Relaxed structures: AlB4N3As2

Hydrostatic pressure was applied to AlB4N3As2. The atoms and the lattice relaxed at each pressure.

AlB4N3As2 (Cm), at 1 GPa, relaxed in r2SCAN+D3(BJ) (VASP):
{"group": "Cm", "cell": {"a": 7.965, "b": 6.789, "c": 5.014, "beta": 108.0}, "sites": [["Al", "2a", 0.0946, 0.5, 0.7175], ["As", "2a", 0.1199, 0.5, 0.1816], ["As", "2a", 0.1914, 0, 0.9201], ["B", "2a", 0.1818, 0, 0.5312], ["B", "2a", 0.3532, 0.5, 0.4651], ["B", "2a", 0.3934, 0, 0.2449], ["B", "2a", 0.4751, 0.5, 0.02], ["N", "2a", 0.3347, 0.5, 0.7504], ["N", "2a", 0.3579, 0, 0.504], ["N", "2a", 0.498, 0.5, 0.3319]]}

AlB4N3As2 (Cm), at 1 GPa, relaxed in rev-vdW-DF2 (VASP):
{"group": "Cm", "cell": {"a": 8.016, "b": 6.667, "c": 5.046, "beta": 108.0}, "sites": [["Al", "2a", 0.0946, 0.5, 0.7178], ["As", "2a", 0.1204, 0.5, 0.1831], ["As", "2a", 0.1912, 0, 0.9192], ["B", "2a", 0.1814, 0, 0.5298], ["B", "2a", 0.3541, 0.5, 0.466], ["B", "2a", 0.3934, 0, 0.2452], ["B", "2a", 0.4746, 0.5, 0.0206], ["N", "2a", 0.3358, 0.5, 0.7509], ["N", "2a", 0.3569, 0, 0.5026], ["N", "2a", 0.4977, 0.5, 0.3316]]}

AlB4N3As2 (Cm), at 2 GPa, relaxed in r2SCAN+D3(BJ) (VASP):
{"group": "Cm", "cell": {"a": 7.958, "b": 6.63, "c": 5.007, "beta": 108.03}, "sites": [["Al", "2a", 0.0948, 0.5, 0.7174], ["As", "2a", 0.1198, 0.5, 0.1819], ["As", "2a", 0.1914, 0, 0.9197], ["B", "2a", 0.1817, 0, 0.5309], ["B", "2a", 0.3531, 0.5, 0.4652], ["B", "2a", 0.3936, 0, 0.245], ["B", "2a", 0.475, 0.5, 0.0202], ["N", "2a", 0.335, 0.5, 0.7506], ["N", "2a", 0.3579, 0, 0.5041], ["N", "2a", 0.4977, 0.5, 0.3318]]}

AlB4N3As2 (Cm), at 2 GPa, relaxed in rev-vdW-DF2 (VASP):
{"group": "Cm", "cell": {"a": 8.008, "b": 6.513, "c": 5.039, "beta": 108.03}, "sites": [["Al", "2a", 0.0949, 0.5, 0.7175], ["As", "2a", 0.1203, 0.5, 0.1833], ["As", "2a", 0.1912, 0, 0.9188], ["B", "2a", 0.1812, 0, 0.5295], ["B", "2a", 0.354, 0.5, 0.4662], ["B", "2a", 0.3937, 0, 0.2453], ["B", "2a", 0.4745, 0.5, 0.0208], ["N", "2a", 0.3361, 0.5, 0.7512], ["N", "2a", 0.3569, 0, 0.5026], ["N", "2a", 0.4973, 0.5, 0.3316]]}

AlB4N3As2 (Cm), at 3 GPa, relaxed in r2SCAN+D3(BJ) (VASP):
{"group": "Cm", "cell": {"a": 7.951, "b": 6.501, "c": 5.0, "beta": 108.06}, "sites": [["Al", "2a", 0.0951, 0.5, 0.7173], ["As", "2a", 0.1198, 0.5, 0.182], ["As", "2a", 0.1914, 0, 0.9194], ["B", "2a", 0.1815, 0, 0.5306], ["B", "2a", 0.3531, 0.5, 0.4653], ["B", "2a", 0.3938, 0, 0.2451], ["B", "2a", 0.475, 0.5, 0.0203], ["N", "2a", 0.3353, 0.5, 0.7509], ["N", "2a", 0.3578, 0, 0.5041], ["N", "2a", 0.4974, 0.5, 0.3317]]}

AlB4N3As2 (Cm), at 3 GPa, relaxed in rev-vdW-DF2 (VASP):
{"group": "Cm", "cell": {"a": 8.001, "b": 6.389, "c": 5.032, "beta": 108.05}, "sites": [["Al", "2a", 0.0951, 0.5, 0.7173], ["As", "2a", 0.1203, 0.5, 0.1834], ["As", "2a", 0.1911, 0, 0.9185], ["B", "2a", 0.181, 0, 0.5292], ["B", "2a", 0.354, 0.5, 0.4663], ["B", "2a", 0.3938, 0, 0.2453], ["B", "2a", 0.4744, 0.5, 0.021], ["N", "2a", 0.3364, 0.5, 0.7515], ["N", "2a", 0.3568, 0, 0.5026], ["N", "2a", 0.497, 0.5, 0.3316]]}

AlB4N3As2 (Cm), at 4 GPa, relaxed in r2SCAN+D3(BJ) (VASP):
{"group": "Cm", "cell": {"a": 7.944, "b": 6.393, "c": 4.994, "beta": 108.08}, "sites": [["Al", "2a", 0.0953, 0.5, 0.7171], ["As", "2a", 0.1197, 0.5, 0.1822], ["As", "2a", 0.1914, 0, 0.9191], ["B", "2a", 0.1814, 0, 0.5304], ["B", "2a", 0.353, 0.5, 0.4654], ["B", "2a", 0.394, 0, 0.2452], ["B", "2a", 0.4749, 0.5, 0.0205], ["N", "2a", 0.3356, 0.5, 0.7511], ["N", "2a", 0.3577, 0, 0.5041], ["N", "2a", 0.4972, 0.5, 0.3317]]}

AlB4N3As2 (Cm), at 4 GPa, relaxed in rev-vdW-DF2 (VASP):
{"group": "Cm", "cell": {"a": 7.995, "b": 6.284, "c": 5.026, "beta": 108.06}, "sites": [["Al", "2a", 0.0953, 0.5, 0.7169], ["As", "2a", 0.1202, 0.5, 0.1834], ["As", "2a", 0.1911, 0, 0.9182], ["B", "2a", 0.1809, 0, 0.529], ["B", "2a", 0.354, 0.5, 0.4665], ["B", "2a", 0.394, 0, 0.2454], ["B", "2a", 0.4744, 0.5, 0.0213], ["N", "2a", 0.3367, 0.5, 0.7519], ["N", "2a", 0.3568, 0, 0.5026], ["N", "2a", 0.4968, 0.5, 0.3317]]}
